Relaxed structures: RbLi2YCl6

Hydrostatic pressure was applied to RbLi2YCl6. The atoms and the lattice relaxed at each pressure.

RbLi2YCl6 (R-3), relaxed in SG4 (VASP):
{"group": "R-3", "cell": {"a": 6.514, "c": 23.603}, "sites": [["Cl", "18f", 0.002, 0.6635, 0.5603], ["Li", "6c", 0, 0, 0.1703], ["Rb", "3a", 0, 0, 0], ["Y", "3b", 0, 0, 0.5]]}

RbLi2YCl6 (R-3), relaxed in r2SCAN+D3(BJ)-ATM (our DFT code):
{"group": "R-3", "cell": {"a": 6.52, "c": 23.37}, "sites": [["Cl", "18f", 0.001, 0.3393, 0.4387], ["Li", "6c", 0, 0, 0.1713], ["Rb", "3a", 0, 0, 0], ["Y", "3b", 0, 0, 0.5]]}

RbLi2YCl6 (R-3), at 2 GPa, relaxed in r2SCAN (our DFT code):
{"group": "R-3", "cell": {"a": 6.398, "c": 22.469}, "sites": [["Cl", "18f", 0.0045, 0.6784, 0.7695], ["Li", "6c", 0, 0, 0.1699], ["Rb", "3a", 0, 0, 0], ["Y", "3b", 0, 0, 0.5]]}

RbLi2YCl6 (R-3), at 2 GPa, relaxed in PBEsol (our DFT code):
{"group": "R-3", "cell": {"a": 6.316, "c": 22.321}, "sites": [["Cl", "18f", 0.0059, 0.6796, 0.7693], ["Li", "6c", 0, 0, 0.1686], ["Rb", "3a", 0, 0, 0], ["Y", "3b", 0, 0, 0.5]]}

RbLi2YCl6 (R-3), at 2 GPa, relaxed in SG4 (VASP):
{"group": "R-3", "cell": {"a": 6.328, "c": 22.493}, "sites": [["Cl", "18f", 0.0055, 0.6785, 0.7698], ["Li", "6c", 0, 0, 0.1685], ["Rb", "3a", 0, 0, 0], ["Y", "3b", 0, 0, 0.5]]}

RbLi2YCl6 (R-3), at 2 GPa, relaxed in r2SCAN+D3(BJ)-ATM (our DFT code):
{"group": "R-3", "cell": {"a": 6.366, "c": 22.312}, "sites": [["Cl", "18f", 0.0044, 0.6798, 0.769], ["Li", "6c", 0, 0, 0.1694], ["Rb", "3a", 0, 0, 0], ["Y", "3b", 0, 0, 0.5]]}

RbLi2YCl6 (R-3), at 4 GPa, relaxed in r2SCAN (our DFT code):
{"group": "R-3", "cell": {"a": 6.288, "c": 21.725}, "sites": [["Cl", "18f", 0.0033, 0.6837, 0.7673], ["Li", "6c", 0, 0, 0.168], ["Rb", "3a", 0, 0, 0], ["Y", "3b", 0, 0, 0.5]]}

RbLi2YCl6 (R-3), at 4 GPa, relaxed in PBEsol (our DFT code):
{"group": "R-3", "cell": {"a": 6.203, "c": 21.621}, "sites": [["Cl", "18f", 0.0047, 0.6851, 0.7672], ["Li", "6c", 0, 0, 0.1667], ["Rb", "3a", 0, 0, 0], ["Y", "3b", 0, 0, 0.5]]}

RbLi2YCl6 (R-3), at 4 GPa, relaxed in SG4 (VASP):
{"group": "R-3", "cell": {"a": 6.206, "c": 21.784}, "sites": [["Cl", "18f", 0.0047, 0.6842, 0.7677], ["Li", "6c", 0, 0, 0.1667], ["Rb", "3a", 0, 0, 0], ["Y", "3b", 0, 0, 0.5]]}

RbLi2YCl6 (R-3), at 4 GPa, relaxed in r2SCAN+D3(BJ)-ATM (our DFT code):
{"group": "R-3", "cell": {"a": 6.263, "c": 21.582}, "sites": [["Cl", "18f", 0.003, 0.3182, 0.7669], ["Li", "6c", 0, 0, 0.1676], ["Rb", "3a", 0, 0, 0], ["Y", "3b", 0, 0, 0.5]]}

RbLi2YCl6 (R-3), at 6 GPa, relaxed in r2SCAN (our DFT code):
{"group": "R-3", "cell": {"a": 6.21, "c": 21.118}, "sites": [["Cl", "18f", 0.0014, 0.6876, 0.7655], ["Li", "6c", 0, 0, 0.1665], ["Rb", "3a", 0, 0, 0], ["Y", "3b", 0, 0, 0.5]]}

RbLi2YCl6 (R-3), at 6 GPa, relaxed in PBEsol (our DFT code):
{"group": "R-3", "cell": {"a": 6.121, "c": 21.052}, "sites": [["Cl", "18f", 0.0029, 0.3138, 0.7655], ["Li", "6c", 0, 0, 0.1651], ["Rb", "3a", 0, 0, 0], ["Y", "3b", 0, 0, 0.5]]}

RbLi2YCl6 (R-3), at 6 GPa, relaxed in SG4 (VASP):
{"group": "R-3", "cell": {"a": 6.119, "c": 21.219}, "sites": [["Cl", "18f", 0.0034, 0.6884, 0.766], ["Li", "6c", 0, 0, 0.1651], ["Rb", "3a", 0, 0, 0], ["Y", "3b", 0, 0, 0.5]]}

RbLi2YCl6 (R-3), at 6 GPa, relaxed in r2SCAN+D3(BJ)-ATM (our DFT code):
{"group": "R-3", "cell": {"a": 6.19, "c": 20.969}, "sites": [["Cl", "18f", 0.0008, 0.3124, 0.7651], ["Li", "6c", 0, 0, 0.1661], ["Rb", "3a", 0, 0, 0], ["Y", "3b", 0, 0, 0.5]]}
